Orthorhombic MoCuNi2 from first principles

This crystal was built from MoRuNi2 (Pmm2) by replacing Ru by Cu.

Structure relaxed by r2SCAN in our DFT code. Relaxed separately: PBEsol (our DFT code).

Computing times, on virtual CPUs of a shared AMD EPYC server
Method | k-points | One run
r2SCAN (our DFT code) | 14×9×8 | 83 s on 1 CPU
PBEsol (our DFT code) | 14×9×8 | 54 s on 1 CPU
mTASK (VASP) | 14×9×8 | not given
revTPSS (VASP) | 14×9×8 | not given
HSE06 (our DFT code) | 11×7×7 | 1.8 min on 2 CPUs
One run is the wall time to compute the 4-atom cell from scratch, at fixed geometry with those k-points, plus any analysis of its bands, orbitals and charges, which differs between methods.

The properties listed below are for a state with no moment on Ni. The plasma energy is the unscreened one, from the bands' slopes on the Fermi surface, which was sampled on a fine grid of its own, and not on the k-mesh. It is not the plasmon's energy, which is shifted by transitions between bands. Among metals that have been measured, Drude fits to optical data mostly come within 10% of such values for simple and noble metals. They are up to about 40% lower for transition metals and their compounds, and lower still for strongly correlated ones. The mean over directions is a root mean square. The resistivity is only the part that phonons cause in a perfect, ordered crystal, by the Boltzmann equation with harmonic phonons and no thermal expansion. In tests, half of 74 compounds measured 1.1 to 2 times r2SCAN's value, or 1.2 to 2.1 times PBEsol's, in part from their defects. A quarter measured more, carbides often several times as much, and a few about a third less than was computed. With a mean free path under about 3 nm a real metal's resistivity begins to saturate. That is left out, and may be why PBEsol puts titanium's and vanadium's about 25% high. Vanadium's is 60% high in r2SCAN, which makes its coupling too strong. The mean over directions is the inverse of the mean conductivity, and is near a polycrystal's value.

data_MoCuNi2
_symmetry_space_group_name_H-M 'Pmm2'
_symmetry_Int_Tables_number 25
_cell_length_a 2.532
_cell_length_b 4.226
_cell_length_c 4.486
_cell_angle_alpha 90
_cell_angle_beta 90
_cell_angle_gamma 90
loop_
_atom_site_label
_atom_site_fract_x
_atom_site_fract_y
_atom_site_fract_z
Ni1 0.5 0 0.5027
Ni2 0.5 0.5 0.178
Mo1 0 0 0.0032
Cu1 0 0.5 0.66

Formation energy (eV/atom): r2SCAN gives 0.134, PBEsol gives 0.078
Volume per atom (Å³): r2SCAN gives 12.00, PBEsol gives 11.86
Resistivity from phonons at 300 K (mean over directions), in μΩ cm: r2SCAN gives 35.0, PBEsol gives 30.7
Drude plasma energy (mean over directions), in eV: r2SCAN gives 4.93, PBEsol gives 4.80

It has no band gap in r2SCAN, and the states at the Fermi level are mainly Ni d and Mo d. It has none in HSE06 either.

At 0 K, r2SCAN finds no imaginary vibration in a supercell of 180 atoms. In r2SCAN it is unstable against its elements.